Relaxed structures: ZrCu4Al8

One point defect at a time was put into ZrCu4Al8: Al vacancy (site 3 of 4); Cu vacancy. The perfect cell has 26 atoms. Its lattice was held, and the atoms relaxed.

ZrCu4Al8 (Immm), relaxed in r2SCAN:
{"group": "Immm", "cell": {"a": 5.046, "b": 8.634, "c": 8.634}, "sites": [["Al", "4g", 0, 0.3459, 0], ["Al", "4h", 0, 0.2835, 0.5], ["Al", "4i", 0, 0, 0.3453], ["Al", "4j", 0, 0.5, 0.2843], ["Cu", "8k", 0.25, 0.25, 0.25], ["Zr", "2a", 0, 0, 0]]}

ZrCu4Al8 (Immm), relaxed in PBEsol:
{"group": "Immm", "cell": {"a": 5.038, "b": 8.624, "c": 8.626}, "sites": [["Al", "4g", 0, 0.3449, 0], ["Al", "4h", 0, 0.2838, 0.5], ["Al", "4i", 0, 0, 0.3443], ["Al", "4j", 0, 0.5, 0.2846], ["Cu", "8k", 0.25, 0.25, 0.25], ["Zr", "2a", 0, 0, 0]]}

A neutral Al vacancy (site 3 of 4) in ZrCu4Al8 (Immm), 26-atom cell, relaxed in r2SCAN:
25
Lattice="4.3172 -4.3168 2.5229 4.3172 4.3168 2.5229 -4.3172 4.3168 7.5686" pbc="T T T"
Zr 0.051 0 0.071
Al 1.913 0 2.523
Al 0.005 1.87 2.53
Cu 2.18 -2.168 3.775
Cu 2.18 2.168 3.775
Al 5.725 0 4.834
Zr 0.044 0 4.978
Al 3.021 0 5.051
Al 4.322 2.447 5.053
Al -0.002 2.952 5.122
Al 2.411 4.317 5.051
Cu 2.135 2.156 6.331
Cu 2.135 6.478 6.331
Al 1.922 0 7.572
Al 4.316 1.365 7.645
Al -0.178 1.517 7.565
Al -1.282 4.317 7.561
Al 1.372 4.317 7.727
Cu 2.106 2.13 8.828
Cu -2.17 2.184 8.815
Cu -2.17 6.45 8.815
Cu 2.106 6.503 8.828
Al 0.06 2.982 10.037
Al 0.06 5.652 10.037
Al 4.139 2.799 10.088

A neutral Al vacancy (site 3 of 4) in ZrCu4Al8 (Immm), 26-atom cell, relaxed in PBEsol:
25
Lattice="4.3128 -4.3119 2.5189 4.3128 4.3119 2.5189 -4.3131 4.3119 7.5572" pbc="T T T"
Zr 0.053 0 0.08
Al 1.911 0 2.523
Al 0.006 1.867 2.531
Cu 2.183 -2.167 3.768
Cu 2.183 2.167 3.768
Al 5.741 0 4.803
Zr 0.047 0 4.962
Al 3.018 0 5.043
Al 4.319 2.445 5.05
Al 2.409 4.312 5.044
Al 0.001 2.937 5.123
Cu 2.13 2.153 6.323
Cu 2.13 6.471 6.323
Al -1.275 4.312 7.548
Al 1.927 0 7.556
Al 4.313 1.374 7.642
Al -0.209 1.461 7.551
Al 1.391 4.312 7.736
Cu 2.096 2.115 8.813
Cu -2.171 2.193 8.799
Cu -2.171 6.431 8.799
Cu 2.096 6.509 8.813
Al 0.064 2.97 10.015
Al 0.064 5.653 10.015
Al 4.104 2.85 10.07

A neutral Cu vacancy in ZrCu4Al8 (Immm), 26-atom cell, relaxed in r2SCAN:
25
Lattice="4.3172 -4.3168 2.5229 4.3172 4.3168 2.5229 -4.3172 4.3168 7.5686" pbc="T T T"
Zr 0 0 0
Cu 2.159 -2.158 1.261
Al 1.882 0.05 2.47
Al 4.304 1.344 2.523
Al 0.043 1.882 2.476
Cu 2.164 2.173 3.745
Cu 2.152 -2.127 3.784
Cu -2.159 2.158 3.784
Zr 0 0 5.046
Al 2.976 0.009 5.042
Al 0 2.98 5.037
Al 2.463 4.327 5.044
Al 5.662 -0.005 5.05
Al 4.321 2.458 5.051
Cu 2.159 2.158 6.307
Al 1.855 -0.01 7.57
Al 4.317 1.337 7.577
Al -0.004 1.859 7.564
Al -1.345 4.322 7.564
Al 1.341 4.308 7.572
Cu 2.165 6.444 8.831
Cu 2.153 2.143 8.869
Al 4.274 2.435 10.138
Al 0.013 2.973 10.091
Al 2.435 4.266 10.144

A neutral Cu vacancy in ZrCu4Al8 (Immm), 26-atom cell, relaxed in PBEsol:
25
Lattice="4.3128 -4.3119 2.5189 4.3128 4.3119 2.5189 -4.3131 4.3119 7.5572" pbc="T T T"
Zr 0 0 0
Cu 2.156 -2.156 1.259
Al 1.88 0.052 2.463
Al 4.293 1.354 2.515
Al 0.046 1.877 2.47
Cu 2.163 2.172 3.742
Cu 2.15 -2.123 3.777
Cu -2.157 2.156 3.779
Zr 0 0 5.038
Al 2.963 0.01 5.034
Al 5.666 -0.01 5.04
Al 4.318 2.458 5.043
Al 0 2.968 5.029
Al 2.465 4.323 5.036
Cu 2.156 2.156 6.298
Al 1.847 -0.011 7.559
Al 4.313 1.344 7.566
Al -0.006 1.854 7.552
Al -1.353 4.322 7.555
Al 1.35 4.302 7.561
Cu 2.163 6.435 8.818
Cu 2.15 2.14 8.853
Al 4.267 2.435 10.125
Al 0.019 2.958 10.08
Al 2.432 4.26 10.132
